Relaxed structures: C18H10O4

In C18H10O4, every O atom was replaced by S, Se or Te. Each began in the structure of C18H10O4, and the atoms and the lattice relaxed within its symmetry.

C18H10O4 (P-1), relaxed in r2SCAN+D3(BJ):
{"group": "P-1", "cell": {"a": 6.861, "b": 7.007, "c": 7.606, "alpha": 110.88, "beta": 94.45, "gamma": 110.18}, "sites": [["C", "2i", 0.1427, 0.3526, 0.6803], ["C", "2i", 0.1572, 0.2651, 0.8159], ["C", "2i", 0.1962, 0.5815, 0.7387], ["C", "2i", 0.2329, 0.4139, 0.0087], ["C", "2i", 0.2669, 0.3732, 0.1812], ["C", "2i", 0.2701, 0.7298, 0.9317], ["C", "2i", 0.2918, 0.6433, 0.0674], ["C", "2i", 0.3713, 0.7458, 0.2742], ["C", "2i", 0.4584, 0.9629, 0.4], ["H", "2i", 0.0919, 0.2448, 0.5276], ["H", "2i", 0.1102, 0.0882, 0.775], ["H", "2i", 0.1805, 0.6435, 0.6291], ["H", "2i", 0.3057, 0.9054, 0.9756], ["H", "2i", 0.4592, 0.0837, 0.3421], ["O", "2i", 0.2317, 0.2042, 0.2044], ["O", "2i", 0.3538, 0.58, 0.3376]]}

C18H10O4 (P-1), relaxed in rVV10:
{"group": "P-1", "cell": {"a": 6.874, "b": 6.99, "c": 7.594, "alpha": 111.05, "beta": 94.13, "gamma": 110.13}, "sites": [["C", "2i", 0.1416, 0.3482, 0.6738], ["C", "2i", 0.1549, 0.2592, 0.8097], ["C", "2i", 0.1962, 0.5794, 0.7334], ["C", "2i", 0.2307, 0.4084, 0.0043], ["C", "2i", 0.2642, 0.3659, 0.1767], ["C", "2i", 0.27, 0.7282, 0.9282], ["C", "2i", 0.2907, 0.6402, 0.0644], ["C", "2i", 0.3704, 0.7437, 0.2722], ["C", "2i", 0.458, 0.9627, 0.3995], ["H", "2i", 0.0916, 0.24, 0.5197], ["H", "2i", 0.1067, 0.0805, 0.7679], ["H", "2i", 0.182, 0.6428, 0.6235], ["H", "2i", 0.3064, 0.9056, 0.9732], ["H", "2i", 0.4581, 0.0846, 0.3416], ["O", "2i", 0.2284, 0.1945, 0.1999], ["O", "2i", 0.353, 0.5757, 0.3364]]}

C18H10O4 (P-1), relaxed in r2SCAN+D3(BJ)-ATM:
{"group": "P-1", "cell": {"a": 6.892, "b": 7.033, "c": 7.633, "alpha": 110.94, "beta": 94.54, "gamma": 110.15}, "sites": [["C", "2i", 0.1434, 0.3538, 0.6826], ["C", "2i", 0.1578, 0.2668, 0.8177], ["C", "2i", 0.1968, 0.5819, 0.7408], ["C", "2i", 0.2334, 0.4151, 0.01], ["C", "2i", 0.2675, 0.3747, 0.1819], ["C", "2i", 0.2704, 0.7298, 0.9333], ["C", "2i", 0.2921, 0.6437, 0.0686], ["C", "2i", 0.3714, 0.7463, 0.2748], ["C", "2i", 0.4583, 0.9628, 0.4002], ["H", "2i", 0.0925, 0.2461, 0.5302], ["H", "2i", 0.1109, 0.0905, 0.7768], ["H", "2i", 0.1812, 0.6435, 0.6315], ["H", "2i", 0.306, 0.9048, 0.9771], ["H", "2i", 0.4591, 0.0828, 0.3423], ["O", "2i", 0.2328, 0.2064, 0.205], ["O", "2i", 0.354, 0.5811, 0.3381]]}

C18H10S4 (P-1), relaxed in HSE06+D3(BJ):
{"group": "P-1", "cell": {"a": 6.933, "b": 7.404, "c": 7.885, "alpha": 90.56, "beta": 108.36, "gamma": 99.03}, "sites": [["C", "2i", 0.0597, 0.5505, 0.4533], ["C", "2i", 0.2576, 0.1362, 0.5308], ["C", "2i", 0.2604, 0.6294, 0.5267], ["C", "2i", 0.3164, 0.1022, 0.7099], ["C", "2i", 0.3308, 0.7604, 0.2518], ["C", "2i", 0.367, 0.2717, 0.2758], ["C", "2i", 0.3895, 0.7242, 0.4322], ["C", "2i", 0.405, 0.223, 0.4595], ["C", "2i", 0.4782, 0.8466, 0.1828], ["H", "2i", 0.0119, 0.435, 0.6886], ["H", "2i", 0.0999, 0.0995, 0.4442], ["H", "2i", 0.1732, 0.7202, 0.1663], ["H", "2i", 0.204, 0.037, 0.7691], ["H", "2i", 0.4334, 0.8724, 0.0422], ["S", "2i", 0.147, 0.2346, 0.1121], ["S", "2i", 0.405, 0.6187, 0.7509]]}

C18H10Se4 (P-1), relaxed in rVV10:
{"group": "P-1", "cell": {"a": 6.926, "b": 7.47, "c": 7.9, "alpha": 89.88, "beta": 74.14, "gamma": 82.19}, "sites": [["C", "2i", 0.0643, 0.448, 0.5429], ["C", "2i", 0.2506, 0.866, 0.482], ["C", "2i", 0.26, 0.3705, 0.464], ["C", "2i", 0.3023, 0.906, 0.3049], ["C", "2i", 0.349, 0.2317, 0.7298], ["C", "2i", 0.3608, 0.7279, 0.7388], ["C", "2i", 0.3986, 0.7766, 0.5566], ["C", "2i", 0.3991, 0.2738, 0.5507], ["C", "2i", 0.497, 0.1425, 0.8001], ["H", "2i", 0.0053, 0.4296, 0.6843], ["H", "2i", 0.0966, 0.9015, 0.5662], ["H", "2i", 0.1888, 0.9743, 0.2455], ["H", "2i", 0.1953, 0.2703, 0.8134], ["H", "2i", 0.4568, 0.112, 0.9391], ["Se", "2i", 0.1203, 0.766, 0.9107], ["Se", "2i", 0.3951, 0.3875, 0.2183]]}

C18H10Se4 (P-1), relaxed in HSE06+D3(BJ):
{"group": "P-1", "cell": {"a": 6.967, "b": 7.43, "c": 7.907, "alpha": 90.07, "beta": 106.44, "gamma": 98.94}, "sites": [["C", "2i", 0.0633, 0.5523, 0.4566], ["C", "2i", 0.2559, 0.1376, 0.5253], ["C", "2i", 0.2588, 0.629, 0.5334], ["C", "2i", 0.3106, 0.0966, 0.7005], ["C", "2i", 0.3413, 0.7697, 0.268], ["C", "2i", 0.3623, 0.2755, 0.2695], ["C", "2i", 0.395, 0.7261, 0.4448], ["C", "2i", 0.4024, 0.2257, 0.4508], ["C", "2i", 0.4875, 0.8577, 0.1973], ["H", "2i", 0.0013, 0.5712, 0.3166], ["H", "2i", 0.101, 0.1044, 0.4427], ["H", "2i", 0.1863, 0.7343, 0.1868], ["H", "2i", 0.1982, 0.0291, 0.7601], ["H", "2i", 0.4443, 0.8896, 0.0597], ["Se", "2i", 0.1235, 0.2382, 0.1024], ["Se", "2i", 0.3987, 0.6099, 0.7733]]}

C18H10Te4 (P-1), relaxed in rVV10:
{"group": "P-1", "cell": {"a": 7.089, "b": 7.283, "c": 8.658, "alpha": 69.46, "beta": 89.54, "gamma": 81.03}, "sites": [["C", "2i", 0.1332, 0.7472, 0.5764], ["C", "2i", 0.1518, 0.777, 0.4109], ["C", "2i", 0.1911, 0.5568, 0.6966], ["C", "2i", 0.2261, 0.6171, 0.3582], ["C", "2i", 0.2454, 0.6387, 0.1893], ["C", "2i", 0.2686, 0.3985, 0.6503], ["C", "2i", 0.2862, 0.4223, 0.4815], ["C", "2i", 0.3636, 0.263, 0.4263], ["C", "2i", 0.4577, 0.0765, 0.5261], ["H", "2i", 0.0779, 0.8707, 0.6159], ["H", "2i", 0.1093, 0.9241, 0.3172], ["H", "2i", 0.1725, 0.5353, 0.8265], ["H", "2i", 0.3157, 0.2535, 0.7454], ["H", "2i", 0.4696, 0.0495, 0.6588], ["Te", "2i", 0.213, 0.903, 0.9889], ["Te", "2i", 0.3358, 0.3619, 0.1657]]}

C18H10Te4 (P-1), relaxed in r2SCAN+D3(BJ)-ATM:
{"group": "P-1", "cell": {"a": 7.047, "b": 7.457, "c": 8.834, "alpha": 68.3, "beta": 89.66, "gamma": 77.84}, "sites": [["C", "2i", 0.1433, 0.7495, 0.5654], ["C", "2i", 0.1566, 0.7812, 0.4033], ["C", "2i", 0.2004, 0.5571, 0.6852], ["C", "2i", 0.2248, 0.6212, 0.3528], ["C", "2i", 0.2378, 0.6426, 0.1881], ["C", "2i", 0.2725, 0.3989, 0.6417], ["C", "2i", 0.2859, 0.4245, 0.4757], ["C", "2i", 0.3609, 0.2667, 0.4233], ["C", "2i", 0.4566, 0.0755, 0.5243], ["H", "2i", 0.0936, 0.8727, 0.6031], ["H", "2i", 0.116, 0.9296, 0.3107], ["H", "2i", 0.1862, 0.535, 0.8125], ["H", "2i", 0.3188, 0.2528, 0.736], ["H", "2i", 0.4675, 0.0458, 0.6547], ["Te", "2i", 0.2016, 0.9024, 0.9872], ["Te", "2i", 0.3288, 0.3701, 0.1699]]}

C18H10Te4 (P-1), relaxed in HSE06+D3(BJ):
{"group": "P-1", "cell": {"a": 6.909, "b": 7.444, "c": 8.695, "alpha": 68.44, "beta": 89.39, "gamma": 77.21}, "sites": [["C", "2i", 0.1443, 0.7525, 0.5668], ["C", "2i", 0.1566, 0.7841, 0.403], ["C", "2i", 0.2016, 0.5591, 0.6883], ["C", "2i", 0.2236, 0.6229, 0.351], ["C", "2i", 0.2351, 0.6434, 0.1851], ["C", "2i", 0.2732, 0.4005, 0.6443], ["C", "2i", 0.2852, 0.4256, 0.4754], ["C", "2i", 0.3588, 0.2686, 0.4214], ["C", "2i", 0.4553, 0.075, 0.5247], ["H", "2i", 0.0954, 0.876, 0.6059], ["H", "2i", 0.1164, 0.933, 0.3095], ["H", "2i", 0.1874, 0.5381, 0.8173], ["H", "2i", 0.3201, 0.254, 0.7399], ["H", "2i", 0.4633, 0.0451, 0.657], ["Te", "2i", 0.199, 0.9046, 0.9828], ["Te", "2i", 0.3256, 0.3713, 0.1664]]}
